Relaxed structures: Cd4SeTe3

One point defect at a time was put into Cd4SeTe3: Cd vacancy (site 1 of 4); Te vacancy (site 2 of 3); Cd-on-Te antisite (site 3 of 3). The perfect cell has 32 atoms. Its lattice was held, and the atoms relaxed.

Cd4SeTe3 (Pc), relaxed in PBEsol:
{"group": "Pc", "cell": {"a": 7.815, "b": 9.04, "c": 7.815, "beta": 109.33}, "sites": [["Cd", "2a", 0.4975, 0.1251, 0.5013], ["Cd", "2a", 0.5179, 0.3759, 0.0044], ["Cd", "2a", 0.9915, 0.3851, 0.4881], ["Cd", "2a", 0.9932, 0.1368, 0.0064], ["Se", "2a", 0.8767, 0.3795, 0.1256], ["Te", "2a", 0.3734, 0.1293, 0.124], ["Te", "2a", 0.3734, 0.3787, 0.6254], ["Te", "2a", 0.8763, 0.1279, 0.6248]]}

A neutral Cd vacancy (site 1 of 4) in Cd4SeTe3 (Pc), 32-atom cell, spin-polarized, relaxed in PBEsol:
31
Lattice="5.2191 0 7.3804 0 9.0402 0 -10.4111 0 7.3612" pbc="T T T"
Cd -0.166 1.237 0.144
Te -1.107 7.718 0.838
Se -1.212 3.511 0.915
Cd -1.323 3.456 3.524
Cd -1.343 7.81 3.619
Cd -5.232 1.139 3.716
Cd 2.609 1.153 3.727
Cd -5.067 5.656 3.724
Te -2.571 1.138 4.6
Te 1.305 3.463 4.638
Se -2.561 5.614 4.589
Te 1.33 7.855 4.618
Cd -2.624 5.566 7.261
Cd -2.674 1.233 7.418
Cd -6.45 3.529 7.436
Cd -6.615 7.796 7.444
Cd 1.439 7.879 7.438
Cd 1.554 3.372 7.459
Te -8.142 5.622 8.241
Te 0.026 1.135 8.29
Te -7.819 1.184 8.282
Se -3.911 3.442 8.268
Te 0.017 5.604 8.293
Te -3.923 7.881 8.275
Cd -3.997 3.582 10.957
Cd -7.561 5.65 10.968
Cd -4.035 7.747 11.104
Te -5.152 1.173 12.008
Te -1.329 3.44 11.989
Te -1.328 7.878 11.997
Se -5.2 5.625 12.055

A neutral Te vacancy (site 2 of 3) in Cd4SeTe3 (Pc), 32-atom cell, relaxed in PBEsol:
31
Lattice="5.2191 0 7.3804 0 9.0402 0 -10.4111 0 7.3612" pbc="T T T"
Cd 0.029 1.267 0.161
Cd -2.038 7.81 3.479
Cd -1.173 3.496 3.564
Cd 2.482 0.569 4.109
Cd 2.61 6.05 4.065
Te 1.456 3.397 4.538
Te -2.602 1.229 4.613
Se -2.635 5.541 4.593
Te -6.46 7.881 4.599
Te -6.561 3.413 4.659
Cd 1.569 7.9 6.404
Cd 1.347 3.397 7.344
Cd -2.562 5.591 7.32
Cd -10.373 5.546 7.376
Cd -6.549 7.928 7.402
Cd -2.576 1.214 7.478
Cd -6.414 3.389 7.572
Te 0.158 0.978 8.101
Te 0.15 5.818 8.084
Te 3.876 7.899 8.187
Se -3.844 3.433 8.319
Se 3.9 3.435 8.292
Te -3.885 7.89 8.323
Te -7.804 5.684 8.537
Te -7.798 1.101 8.6
Cd -0.016 1.158 10.933
Cd 0.088 5.609 10.947
Cd -4.005 3.507 11.003
Cd -3.927 7.829 11.155
Te -5.197 1.144 12.075
Se -5.203 5.67 12.07

A neutral Cd-on-Te antisite (site 3 of 3) in Cd4SeTe3 (Pc), 32-atom cell, relaxed in PBEsol:
32
Lattice="5.2191 0 7.3804 0 9.0402 0 -10.4111 0 7.3612" pbc="T T T"
Cd -0.085 1.102 0.431
Se -1.299 3.373 0.949
Te -1.366 7.758 0.994
Cd -1.319 3.48 3.642
Cd -5.087 5.543 3.66
Cd 2.623 5.889 3.774
Cd -1.273 7.849 3.826
Te 1.49 8.309 4.496
Te -2.638 1.172 4.603
Te 1.344 3.543 4.607
Se -2.582 5.628 4.605
Te -6.4 7.836 4.646
Cd -6.461 3.422 7.108
Cd -2.662 5.558 7.279
Cd 1.271 7.943 7.256
Cd -2.695 1.255 7.415
Cd 1.424 3.388 7.402
Cd -6.519 7.852 7.438
Se -4.021 3.433 8.15
Te -0.006 5.647 8.235
Te -7.755 1.188 8.254
Te -0.025 1.165 8.274
Te -7.821 5.573 8.317
Te -3.882 7.895 8.383
Cd -4.543 3.269 10.764
Cd -7.219 1.657 10.985
Cd -0.073 1.198 11.063
Cd -3.784 7.463 11.152
Te -1.653 3.405 11.74
Se -5.287 5.524 12.005
Cd -4.777 0.825 12.353
Cd -5.208 5.5 14.681
